Relaxed structures: Ti3V2N5

In Ti3V2N5 at 15 GPa, every Ti atom was replaced by Cr or Zr. Each began in the structure of Ti3V2N5, and the atoms and the lattice relaxed at 15 GPa within its symmetry.

Ti3V2N5 (R-3m), at 15 GPa, relaxed in PBEsol (VASP):
{"group": "R-3m", "cell": {"a": 2.898, "c": 35.353}, "sites": [["N", "3b", 0, 0, 0.5], ["N", "6c", 0, 0, 0.0987], ["N", "6c", 0, 0, 0.2997], ["Ti", "3a", 0, 0, 0], ["Ti", "6c", 0, 0, 0.201], ["V", "6c", 0, 0, 0.3997]]}

Cr3V2N5 (R-3m), at 15 GPa, spin-polarized, relaxed in PBEsol (VASP):
{"group": "R-3m", "cell": {"a": 2.892, "c": 33.546}, "sites": [["Cr", "3a", 0, 0, 0], ["Cr", "6c", 0, 0, 0.2019], ["N", "3b", 0, 0, 0.5], ["N", "6c", 0, 0, 0.1007], ["N", "6c", 0, 0, 0.3004], ["V", "6c", 0, 0, 0.401]]}

Zr3V2N5 (R-3m), at 15 GPa, relaxed in PBEsol (VASP):
{"group": "R-3m", "cell": {"a": 3.066, "c": 36.744}, "sites": [["N", "3b", 0, 0, 0.5], ["N", "6c", 0, 0, 0.0947], ["N", "6c", 0, 0, 0.298], ["V", "6c", 0, 0, 0.3989], ["Zr", "3a", 0, 0, 0], ["Zr", "6c", 0, 0, 0.2032]]}
